Relaxed structures: In2GaAs3

Films of In2GaAs3 with (100) faces were cut to different thicknesses. Each has the bulk's composition, and bare surfaces. Indices refer to the conventional cell of the ordered crystal (I-4m2). On the cubic axes of the simpler crystal in which Ga and In aren't told apart, (100) is of the type {110}. The in-plane lattice was held at the bulk's, and all atoms relaxed.

The (100) surface of In2GaAs3 (I-4m2), 4.2 Å film, relaxed in PBEsol (GPAW):
12
Lattice="4.2055 0 0 0 17.8657 0 0 0 15.1005" pbc="T T F"
As 0 4.377 6.098
As 0 16.18 6.061
As 0 10.04 6.528
In 2.103 3.205 7.079
In 2.103 15.153 7.197
Ga 2.103 9.108 7.502
Ga 0 0.176 7.599
In 0 6.22 7.904
In 0 12.138 8.021
As 2.103 1.107 8.573
As 2.103 7.248 9.04
As 2.103 13.309 9.002

The (100) surface of In2GaAs3 (I-4m2), 6.3 Å film, relaxed in PBEsol (GPAW):
18
Lattice="4.2055 0 0 0 17.8657 0 0 0 17.2009" pbc="T T F"
As 0 4.522 6.191
As 0 10.285 6.244
As 0 16.577 6.31
In 2.103 3.15 6.853
Ga 2.103 9.134 6.926
In 2.103 15.168 6.883
As 2.103 1.172 8.6
In 0 5.699 8.6
As 2.103 7.321 8.6
In 0 11.552 8.6
As 2.103 13.168 8.6
Ga 0 17.607 8.6
In 2.103 3.15 10.348
Ga 2.103 9.134 10.275
In 2.103 15.168 10.318
As 0 16.577 10.89
As 0 4.522 11.009
As 0 10.285 10.957

The (100) surface of In2GaAs3 (I-4m2), 8.4 Å film, relaxed in PBEsol (GPAW):
24
Lattice="4.2055 0 0 0 17.8657 0 0 0 19.3014" pbc="T T F"
As 0 4.531 6.188
As 0 10.197 6.198
As 0 16.613 6.279
In 2.103 3.235 7.003
Ga 2.103 9.144 7.032
In 2.103 15.276 7.006
In 0 11.669 8.396
In 0 5.831 8.485
Ga 0 17.746 8.477
As 2.103 13.235 8.606
As 2.103 1.25 8.68
As 2.103 7.4 8.748
As 0 10.183 10.621
As 0 16.333 10.553
As 0 4.303 10.696
Ga 2.103 8.813 10.825
In 2.103 14.764 10.817
In 2.103 2.736 10.905
Ga 0 0.211 12.269
In 0 6.343 12.295
In 0 12.168 12.299
As 2.103 7.681 13.023
As 2.103 1.264 13.103
As 2.103 13.464 13.114
